Relaxed structures: C10H12N2O8S2

In C10H12N2O8S2, every N atom was replaced by P or As. Each began in the structure of C10H12N2O8S2, and the atoms and the lattice relaxed within its symmetry.

C10H12N2O8S2 (P-1), relaxed in r2SCAN+D3(BJ):
{"group": "P-1", "cell": {"a": 6.82, "b": 6.901, "c": 7.881, "alpha": 71.37, "beta": 87.59, "gamma": 78.68}, "sites": [["C", "2i", 0.0366, 0.2374, 0.0241], ["C", "2i", 0.0545, 0.2572, 0.3661], ["C", "2i", 0.1166, 0.7834, 0.6948], ["C", "2i", 0.1253, 0.7943, 0.8672], ["C", "2i", 0.2131, 0.2865, 0.2527], ["H", "2i", 0.0409, 0.2334, 0.888], ["H", "2i", 0.065, 0.2655, 0.5], ["H", "2i", 0.2424, 0.8064, 0.6074], ["H", "2i", 0.2566, 0.825, 0.9175], ["H", "2i", 0.3165, 0.3081, 0.0004], ["H", "2i", 0.3509, 0.3204, 0.2875], ["N", "2i", 0.1988, 0.2777, 0.0864], ["O", "2i", 0.2425, 0.7925, 0.2893], ["O", "2i", 0.4324, 0.0959, 0.7529], ["O", "2i", 0.4516, 0.4079, 0.5275], ["O", "2i", 0.4862, 0.3882, 0.8449], ["S", "2i", 0.4559, 0.7401, 0.2715]]}

C10H12N2O8S2 (P-1), relaxed in rVV10:
{"group": "P-1", "cell": {"a": 6.75, "b": 6.983, "c": 7.969, "alpha": 72.03, "beta": 87.84, "gamma": 78.22}, "sites": [["C", "2i", 0.0296, 0.2369, 0.0283], ["C", "2i", 0.0543, 0.2595, 0.3677], ["C", "2i", 0.1196, 0.7841, 0.69], ["C", "2i", 0.1316, 0.7963, 0.8611], ["C", "2i", 0.2124, 0.2905, 0.2528], ["H", "2i", 0.0308, 0.2317, 0.8932], ["H", "2i", 0.0675, 0.2687, 0.5005], ["H", "2i", 0.2448, 0.8086, 0.6013], ["H", "2i", 0.265, 0.8299, 0.9085], ["H", "2i", 0.3128, 0.3108, 0.0005], ["H", "2i", 0.352, 0.3268, 0.2855], ["N", "2i", 0.195, 0.2802, 0.0876], ["O", "2i", 0.2355, 0.7978, 0.2884], ["O", "2i", 0.4295, 0.0962, 0.7502], ["O", "2i", 0.4491, 0.4073, 0.5273], ["O", "2i", 0.4873, 0.386, 0.8475], ["S", "2i", 0.4544, 0.7423, 0.271]]}

C10H12N2O8S2 (P-1), relaxed in HSE06+D3(BJ):
{"group": "P-1", "cell": {"a": 6.736, "b": 7.134, "c": 7.961, "alpha": 70.43, "beta": 87.95, "gamma": 79.04}, "sites": [["C", "2i", 0.0308, 0.2349, 0.0258], ["C", "2i", 0.0606, 0.2603, 0.3599], ["C", "2i", 0.1122, 0.7871, 0.6925], ["C", "2i", 0.1272, 0.8005, 0.8611], ["C", "2i", 0.2148, 0.2932, 0.2419], ["H", "2i", 0.0295, 0.2289, 0.892], ["H", "2i", 0.076, 0.2709, 0.4908], ["H", "2i", 0.2344, 0.8138, 0.6011], ["H", "2i", 0.2599, 0.8375, 0.9045], ["H", "2i", 0.3107, 0.3111, 0.991], ["H", "2i", 0.3533, 0.3332, 0.2705], ["N", "2i", 0.1948, 0.281, 0.08], ["O", "2i", 0.2415, 0.7891, 0.2931], ["O", "2i", 0.4311, 0.1031, 0.742], ["O", "2i", 0.4531, 0.4124, 0.5239], ["O", "2i", 0.4854, 0.3777, 0.8407], ["S", "2i", 0.4563, 0.7394, 0.2775]]}

C10H12P2O8S2 (P-1), relaxed in rVV10:
{"group": "P-1", "cell": {"a": 6.996, "b": 7.069, "c": 8.345, "alpha": 87.9, "beta": 72.37, "gamma": 78.18}, "sites": [["C", "2i", 0.1864, 0.8644, 0.1289], ["C", "2i", 0.1982, 0.8511, 0.2936], ["C", "2i", 0.2233, 0.0218, 0.026], ["C", "2i", 0.2472, 0.9946, 0.377], ["C", "2i", 0.2881, 0.1695, 0.3068], ["H", "2i", 0.1485, 0.7431, 0.0766], ["H", "2i", 0.1694, 0.7199, 0.3611], ["H", "2i", 0.2163, 0.022, 0.8974], ["H", "2i", 0.2553, 0.9657, 0.5042], ["H", "2i", 0.325, 0.2767, 0.3762], ["H", "2i", 0.3461, 0.3673, 0.0063], ["O", "2i", 0.1287, 0.4381, 0.784], ["O", "2i", 0.2202, 0.7598, 0.7083], ["O", "2i", 0.4116, 0.4492, 0.5413], ["O", "2i", 0.4387, 0.5163, 0.8292], ["P", "2i", 0.27, 0.2172, 0.1098], ["S", "2i", 0.2879, 0.5544, 0.734]]}

C10H12P2O8S2 (P-1), relaxed in HSE06+D3(BJ):
{"group": "P-1", "cell": {"a": 7.056, "b": 7.128, "c": 8.236, "alpha": 87.96, "beta": 71.16, "gamma": 79.17}, "sites": [["C", "2i", 0.1857, 0.8695, 0.1256], ["C", "2i", 0.1988, 0.8549, 0.2902], ["C", "2i", 0.2238, 0.0251, 0.0221], ["C", "2i", 0.2503, 0.9945, 0.3732], ["C", "2i", 0.2933, 0.1668, 0.3022], ["H", "2i", 0.1447, 0.7515, 0.0739], ["H", "2i", 0.1678, 0.7259, 0.3586], ["H", "2i", 0.2156, 0.0268, 0.8933], ["H", "2i", 0.2582, 0.965, 0.5009], ["H", "2i", 0.3332, 0.2711, 0.371], ["H", "2i", 0.3457, 0.3669, 0.0019], ["O", "2i", 0.1341, 0.4327, 0.7801], ["O", "2i", 0.2208, 0.7476, 0.7036], ["O", "2i", 0.4168, 0.4509, 0.5387], ["O", "2i", 0.4305, 0.5186, 0.8264], ["P", "2i", 0.2784, 0.2131, 0.1043], ["S", "2i", 0.2877, 0.5496, 0.7302]]}

C10H12As2O8S2 (P-1), relaxed in rVV10:
{"group": "P-1", "cell": {"a": 6.726, "b": 7.684, "c": 8.561, "alpha": 116.31, "beta": 93.05, "gamma": 110.14}, "sites": [["As", "2i", 0.1603, 0.6941, 0.1618], ["C", "2i", 0.0359, 0.7489, 0.8511], ["C", "2i", 0.0391, 0.3196, 0.026], ["C", "2i", 0.2373, 0.7707, 0.8123], ["C", "2i", 0.3918, 0.7005, 0.0371], ["C", "2i", 0.3993, 0.7355, 0.8942], ["H", "2i", 0.0049, 0.8259, 0.5059], ["H", "2i", 0.0756, 0.2222, 0.2221], ["H", "2i", 0.1884, 0.3062, 0.9905], ["H", "2i", 0.2781, 0.8168, 0.7107], ["H", "2i", 0.4601, 0.2598, 0.1645], ["H", "2i", 0.4735, 0.3158, 0.9029], ["O", "2i", 0.1459, 0.2932, 0.5383], ["O", "2i", 0.2459, 0.0352, 0.5867], ["O", "2i", 0.3085, 0.0764, 0.3204], ["O", "2i", 0.4696, 0.6327, 0.3759], ["S", "2i", 0.3206, 0.1884, 0.5179]]}
